Monoclinic AsGa3N2Sb2 from first principles

AsGa3N2Sb2 was built from InGa3N2Sb2 (Cm; itself made from GaN by substitution) by replacing In by As.

The geometry is from PBEsol (VASP, 520 eV cutoff) under symmetry constraints. Values from the machine-learned potential MACE-MPA-0 follow a separate relaxation.

Computing times, on virtual CPUs of a shared server
Method | k-points | One run
PBEsol (VASP) | 12×7×12 | 3.1 min on 6 CPUs
SCAN (VASP) | 12×7×12 | 6.1 min on 12 CPUs
MACE-MPA-0 | n/a | under 1 s on 1 CPU
One run is the wall time to compute the 8-atom cell from scratch, at fixed geometry with those k-points, plus any analysis of its bands, orbitals and charges, which differs between methods.

A machine-learned potential finds that this structure, once disturbed, distorts and gains at least 14 meV per atom. The density of states is a broadened average over interpolated bands, and can be 20% or more from the value at the Fermi level itself.

Monoclinic, Cm (No. 8), with a = 11.888 Å, b = 3.164 Å, c = 8.563 Å, β = 113.8°
N 2a (0.7013, 0, 0.022), 2a (0.4466, 0, 0.090)
Ga 2a (0.9693, 0, 0.241), 2a (0.2654, 0, 0.944), 2a (0.5245, 0, 0.934)
As 2a (0.7683, 0, 0.273)
Sb 2a (0.9262, 0, 0.654), 2a (0.1485, 0, 0.593)

At 0 K, MACE-MPA-0 finds it unstable, with imaginary vibration in a supercell of 32 atoms (down to 136i cm⁻¹).

Property | PBEsol | MACE-MPA-0
Formation energy (eV/atom) | −0.049 | 0.034
Volume per atom (Å³) | 18.42 | 19.91
Bulk modulus (GPa) | n/a | 37
Density of states at E_F (states/eV per atom) | 0.21 | n/a

It has no band gap in PBEsol.